Relaxed structures: MnAuZn6

The amount of Ag in MnAuZn6 was varied, by putting it in place of one Zn atom (next to 4 Mn and 8 Zn) in cells of 32, 16 and 8 atoms. In each cell the atoms and the lattice relaxed.

MnAuZn6 (P4/mmm), spin-polarized, relaxed in PBEsol (our DFT code):
{"group": "P4/mmm", "cell": {"a": 3.923, "c": 7.231}, "sites": [["Au", "1b", 0, 0, 0.5], ["Mn", "1a", 0, 0, 0], ["Zn", "1c", 0.5, 0.5, 0], ["Zn", "1d", 0.5, 0.5, 0.5], ["Zn", "4i", 0, 0.5, 0.2399]]}

MnAuZn6 (P4/mmm), spin-polarized, relaxed in HSE06 (our DFT code):
{"group": "P4/mmm", "cell": {"a": 4.105, "c": 7.195}, "sites": [["Au", "1b", 0, 0, 0.5], ["Mn", "1a", 0, 0, 0], ["Zn", "1c", 0.5, 0.5, 0], ["Zn", "1d", 0.5, 0.5, 0.5], ["Zn", "4i", 0, 0.5, 0.2492]]}

MnAuZn6 (P4/mmm), spin-polarized, relaxed in HISS (our DFT code) (doubtful):
{"group": "P4/mmm", "cell": {"a": 4.109, "c": 7.138}, "sites": [["Au", "1b", 0, 0, 0.5], ["Mn", "1a", 0, 0, 0], ["Zn", "1c", 0.5, 0.5, 0], ["Zn", "1d", 0.5, 0.5, 0.5], ["Zn", "4i", 0, 0.5, 0.2509]]}

Ag substituting for Zn (next to 4 Mn and 8 Zn) in MnAuZn6 (P4/mmm), 4.17% Ag, spin-polarized, relaxed in PBEsol (our DFT code):
{"group": "I4/mmm", "cell": {"a": 7.874, "c": 14.493}, "sites": [["Ag", "2b", 0, 0, 0.5], ["Au", "8f", 0.25, 0.25, 0.25], ["Mn", "8h", 0.2446, 0.2446, 0], ["Zn", "2a", 0, 0, 0], ["Zn", "4c", 0, 0.5, 0], ["Zn", "4d", 0, 0.5, 0.25], ["Zn", "4e", 0, 0, 0.2531], ["Zn", "16n", 0, 0.249, 0.1214], ["Zn", "16n", 0, 0.2539, 0.3799]]}

Ag substituting for Zn (next to 4 Mn and 8 Zn) in MnAuZn6 (P4/mmm), 8.33% Ag, spin-polarized, relaxed in PBEsol (our DFT code):
{"group": "I4/mmm", "cell": {"a": 5.591, "c": 14.498}, "sites": [["Ag", "2a", 0, 0, 0], ["Au", "4d", 0, 0.5, 0.25], ["Mn", "4c", 0, 0.5, 0], ["Zn", "2b", 0, 0, 0.5], ["Zn", "4e", 0, 0, 0.2472], ["Zn", "16m", 0.2464, 0.2464, 0.3787]]}

Ag substituting for Zn (next to 4 Mn and 8 Zn) in MnAuZn6 (P4/mmm), 16.7% Ag, spin-polarized, relaxed in PBEsol (our DFT code):
8
Lattice="4.0113 0 0 0 4.0113 0 0 0 7.1731" pbc="T T T"
Mn 0 0 0
Ag 2.006 2.006 0
Zn 2.006 0 1.765
Zn 0 2.006 1.765
Au 0 0 3.587
Zn 2.006 2.006 3.587
Zn 2.006 0 5.408
Zn 0 2.006 5.408

Ag substituting for Zn (next to 4 Mn and 8 Zn) in MnAuZn6 (P4/mmm), 16.7% Ag, spin-polarized, relaxed in MS-B86bl (VASP):
8
Lattice="4.0951 0 0 0 4.0951 0 0 0 7.1161" pbc="T T T"
Mn 0 0 0
Ag 2.048 2.048 0
Zn 2.048 0 1.753
Zn 0 2.048 1.753
Au 0 0 3.558
Zn 2.048 2.048 3.558
Zn 2.048 0 5.363
Zn 0 2.048 5.363

Ag substituting for Zn (next to 4 Mn and 8 Zn) in MnAuZn6 (P4/mmm), 16.7% Ag, spin-polarized, relaxed in HSE06 (our DFT code) (doubtful):
8
Lattice="4.0838 0 0 0 4.0838 0 0 0 7.4925" pbc="T T T"
Mn 0 0 0
Ag 2.042 2.042 0
Zn 2.042 0 1.921
Zn 0 2.042 1.921
Au 0 0 3.746
Zn 2.042 2.042 3.746
Zn 2.042 0 5.572
Zn 0 2.042 5.572

Ag substituting for Zn (next to 4 Mn and 8 Zn) in MnAuZn6 (P4/mmm), 16.7% Ag, spin-polarized, relaxed in HISS (our DFT code) (doubtful):
8
Lattice="4.0544 0 0 0 4.0544 0 0 0 7.5656" pbc="T T T"
Mn 0 0 0
Ag 2.027 2.027 0
Zn 2.027 0 1.959
Zn 0 2.027 1.959
Au 0 0 3.783
Zn 2.027 2.027 3.783
Zn 2.027 0 5.607
Zn 0 2.027 5.607
